Crystal record: Sr2FeBiO6 (I4/mmm)

The starting structure is Materials Project mp-1205525.

VASP relaxed the atoms and the lattice in PBE+U, with PBE PAW potentials (O, Fe_pv, Sr_sv, Bi), a 520 eV cutoff, Gaussian smearing of 0.05 eV, U = 5.3 eV on Fe d and 4×4×3 k-points along the computed cell's own vectors. r2SCAN was run once at that geometry, with no U, from the same starting spins. The spins are collinear and spin–orbit coupling is left out, so no moment has an orbital part. An atom's moment is the part within a sphere round it, so the atoms' moments needn't add up to the cell's. In a test, such moments on V to Ni lay typically 0.2 to 0.4 μB from measured ordered moments. In a test, a search of spin orders like the one below ended with antiparallel spins for three in four known antiferromagnets, and with parallel ones for seven in eight ferromagnets.

Computing times, on virtual CPUs of a shared Intel Xeon server
Method | k-points | Work | Runs | Total CPU time
PBE+U (VASP) | 4×4×3 | 1 cell of 20 atoms, relaxed | 8 | 1.9 h
r2SCAN (VASP) | 4×4×3 | 1 cell of 20 atoms, fixed geometry | 1 | 35 min
A total includes any relaxation, mostly from another method's geometry, and further runs for band edges, spin states, other properties or references, whose cells and meshes can differ.

A machine-learned potential finds that the relaxed structure, once disturbed, distorts and gains about 47 meV per atom or more. The relaxed crystal lies within 0.1 Å of the higher symmetry Fm-3m. In a test of crystals so near a higher symmetry, about one in twenty had stopped over 1 meV per atom short of its minimum. The PBE+U formation energy is against the pure elements, each relaxed by the same method but with no U on Fe. It includes the fitted corrections of Wang et al. (2021) that the Materials Project uses: −0.687 eV for each O and −2.256 eV for each Fe. In a test on known compounds, such values lay typically 0.05 eV per atom from measured enthalpies, and over 0.18 in one case of ten. It doesn't show whether the crystal is stable against other compounds.

The crystal is tetragonal (I4/mmm). Its 20-atom cell in extended XYZ format, in Å:
20
Lattice="0 4.1127 -4.1127 0 -4.1127 -4.1127 -8.1982 0 0" pbc="T T T"
O -6.09 0 0
O -2.108 0 0
O -4.099 2.112 -4.113
O -4.099 -2.112 -4.113
O -4.099 0 -2.001
O -4.099 0 -6.224
O -1.991 0 -4.113
O -6.207 0 -4.113
O 0 -2.001 -4.113
O 0 2.001 -4.113
O 0 0 -6.114
O 0 0 -2.112
Fe -4.099 0 0
Fe 0 0 -4.113
Sr -6.149 -2.056 -2.056
Sr -2.05 -2.056 -2.056
Sr -2.05 2.056 -2.056
Sr -6.149 2.056 -2.056
Bi 0 0 0
Bi -4.099 0 -4.113

Spin moments in μB, in the same order of atoms:
PBE+U: 0.00 0.00 0.04 0.04 0.04 0.04 0.00 0.00 −0.04 −0.04 −0.04 −0.04 4.21 −4.21 0.00 0.00 0.00 0.00 −0.03 0.03
r2SCAN: 0.01 0.01 0.06 0.06 0.06 0.06 −0.01 −0.01 −0.06 −0.06 −0.06 −0.06 3.94 −3.94 0.00 0.00 0.00 0.00 −0.03 0.03

Property | Method and value
Net spin moment of the 20-atom cell | PBE+U gives 0.00 μB, r2SCAN gives 0.00 μB
Formation energy | PBE+U gives −2.232 eV/atom
Volume | PBE+U gives 13.87 Å³ per atom

In PBE+U the state given has antiparallel spins that cancel, and a gap at the computed k-points. Its spins started with sizes of 5 μB on Fe. The cell was doubled to hold this order. The crystal was first relaxed from a start with parallel spins, and two other patterns of signs were then tried at that geometry. The lower lay 115 meV per atom of Fe below the first state, so it was relaxed in its turn and is the one given. The first had parallel spins, with a net moment of 10.00 μB for this cell. An order that wasn't tried may lie lower. The relaxation kept the symmetry of the atoms and their starting spins. Any distortions of under 0.02 Å were then averaged out. The crystal started in the space group Fm-3m and ended in I4/mmm. That change may belong to this one state at 0 K, and need not be seen in a sample.